Relaxed structures: GeSi2C2Sn

In GeSi2C2Sn, one Ge atom in 4 was replaced by Al or Ga. All runs used one cell of 24 atoms, in which the atoms and the lattice relaxed.

Al substituting for Ge in GeSi2C2Sn (P3m1), 1 in 4, relaxed in PBE (VASP):
{"group": "P3m1", "cell": {"a": 6.977, "c": 8.962}, "sites": [["Al", "1a", 0, 0, 0.3338], ["C", "1b", "1/3", "2/3", 0.7072], ["C", "1c", "2/3", "1/3", 0.9875], ["C", "3d", 0.1683, 0.3366, 0.9804], ["C", "3d", 0.336, 0.168, 0.7121], ["Ge", "3d", 0.0037, 0.5018, 0.3202], ["Si", "1b", "1/3", "2/3", 0.9158], ["Si", "1c", "2/3", "1/3", 0.2009], ["Si", "3d", 0.1632, 0.3264, 0.192], ["Si", "3d", 0.3364, 0.1682, 0.9198], ["Sn", "1a", 0, 0, 0.625], ["Sn", "3d", 0.5003, 0.0005, 0.6187]]}

Ga substituting for Ge in GeSi2C2Sn (P3m1), 1 in 4, relaxed in PBE (VASP):
{"group": "P3m1", "cell": {"a": 7.008, "c": 8.889}, "sites": [["C", "1b", "1/3", "2/3", 0.7076], ["C", "1c", "2/3", "1/3", 0.9865], ["C", "3d", 0.1674, 0.3349, 0.9824], ["C", "3d", 0.3344, 0.1672, 0.71], ["Ga", "1a", 0, 0, 0.3299], ["Ge", "3d", 0.0029, 0.5014, 0.3194], ["Si", "1b", "1/3", "2/3", 0.9178], ["Si", "1c", "2/3", "1/3", 0.2013], ["Si", "3d", 0.1636, 0.3272, 0.1962], ["Si", "3d", 0.3347, 0.1674, 0.9194], ["Sn", "1a", 0, 0, 0.6198], ["Sn", "3d", 0.5003, 0.0005, 0.6184]]}
